VSi3C4 (R3m)

This crystal was derived from NbSi3C4 (R3m; itself made from SiC by substitution) by replacing Nb by V.

How was it computed?
VASP relaxed the cell in r2SCAN, with PBE PAW potentials (C, Si, V_sv), a 520 eV cutoff, Gaussian smearing of 0.1 eV. A copy was also relaxed with PBEsol (VASP) and the machine-learned potential SevenNet-l3i5.

Computing times, on virtual CPUs of a shared Intel Xeon server
Method | k-points | One run
r2SCAN (VASP) | 13×13×13 | not given
PBEsol (VASP) | 13×13×13 | not given
SevenNet-l3i5 | n/a | under 1 s on 1 CPU
PBEsol+DMFT (w2dynamics) | 12×12×12 | 10 min on 8 CPUs
One run is the wall time to compute the 8-atom cell from scratch, at fixed geometry with those k-points, plus any analysis of its bands, orbitals and charges, which differs between methods. DMFT's k-points and times are for primitive cells, which can have fewer atoms, and one run covers its bands and all the iterations of its loop.

r2SCAN tends to overstate a metal's moments. The formation energy's elemental references include diamond-cubic C. The spins were started parallel, and another order may lie lower.

Where are the atoms?
The crystal is trigonal (R3m). Its primitive cell in JSON:
{"lattice_angstrom": [[1.5449, 2.6759, 0.0], [-1.5449, 2.6759, 0.0], [0.0, -1.7839, 10.3239]], "species": ["C", "C", "C", "C", "Si", "Si", "Si", "V"], "fractional": [[0.0035, 0.0035, 0.0106], [0.2465, 0.2465, 0.7394], [0.4987, 0.4987, 0.4961], [0.7509, 0.7509, 0.2528], [0.1854, 0.1854, 0.5561], [0.4374, 0.4374, 0.3121], [0.6893, 0.6893, 0.0679], [0.9384, 0.9384, 0.8151]]}

What does the calculation predict?
Formation energy (eV/atom): r2SCAN gives −0.197, PBEsol gives −0.081, SevenNet-l3i5 gives −0.111
Spin moment per atom (μB): r2SCAN gives 0.12, PBEsol gives 0.06
Volume per atom (Å³): r2SCAN gives 10.67, PBEsol gives 10.59, SevenNet-l3i5 gives 10.70
Bulk modulus (GPa): SevenNet-l3i5 gives 203

It has no band gap in r2SCAN, and the states at the Fermi level are mainly V d. Dynamical mean-field theory (PBEsol+DMFT in w2dynamics; U = 4.9 eV and J = 0.64 eV on V d) describes the paramagnet at 600 K. Such results depend on U and J. The paramagnet is a Fermi liquid. It has a mass enhancement of 1.2 and no large unscreened d moment.

What is known of its stability?
At 0 K, SevenNet-l3i5 finds no imaginary vibration in a supercell of 32 atoms.